Relaxed structures: Cd8SSe4Te3

The amount of Au in Cd8SSe4Te3 was varied, by putting it in place of one Cd atom (site 7 of 8) in cells of 48 and 16 atoms. In each cell the atoms and the lattice relaxed.

Au substituting for Cd (site 7 of 8) in Cd8SSe4Te3 (P3m1), 4.17% Au, spin-polarized, relaxed in PBE (VASP):
{"group": "P31m", "cell": {"a": 7.711, "c": 29.338}, "sites": [["Au", "1a", 0, 0, 0.8624], ["Cd", "1a", 0, 0, 0.1345], ["Cd", "1a", 0, 0, 0.3755], ["Cd", "1a", 0, 0, 0.6233], ["Cd", "2b", "1/3", "2/3", 0.1343], ["Cd", "2b", "1/3", "2/3", 0.3754], ["Cd", "2b", "1/3", "2/3", 0.6234], ["Cd", "2b", "1/3", "2/3", 0.8607], ["Cd", "3c", 0, 0.3282, 0.9981], ["Cd", "3c", 0, 0.3328, 0.744], ["Cd", "3c", 0, 0.3334, 0.5121], ["Cd", "3c", 0, 0.3334, 0.2546], ["S", "3c", 0, 0.3334, 0.599], ["Se", "1a", 0, 0, 0.2257], ["Se", "1a", 0, 0, 0.7144], ["Se", "2b", "1/3", "2/3", 0.2256], ["Se", "2b", "1/3", "2/3", 0.7146], ["Se", "3c", 0, 0.3254, 0.8353], ["Se", "3c", 0, 0.3333, 0.3463], ["Te", "1a", 0, 0, 0.473], ["Te", "1a", 0, 0, 0.9569], ["Te", "2b", "1/3", "2/3", 0.4729], ["Te", "2b", "1/3", "2/3", 0.9601], ["Te", "3c", 0, 0.3331, 0.0956]]}

Au substituting for Cd (site 7 of 8) in Cd8SSe4Te3 (P3m1), 12.5% Au, spin-polarized, relaxed in PBE (VASP):
16
Lattice="-2.2156 3.8376 0 -2.2156 -3.8376 0 0 0 29.2373" pbc="T T T"
Te -2.216 -1.279 2.728
Cd -2.216 1.279 3.883
Se -2.216 1.279 6.556
Cd -2.216 -1.279 7.43
Se -2.216 -1.279 10.113
Cd -2.216 1.279 10.992
Te -2.216 1.279 13.844
Cd -2.216 -1.279 15.006
S -2.216 -1.279 17.557
Cd -2.216 1.279 18.28
Se -2.216 1.279 20.958
Cd -2.216 -1.279 21.84
Se -2.216 -1.279 24.537
Au -2.216 1.279 25.105
Te -2.216 1.279 27.938
Cd -2.216 -1.279 29.111
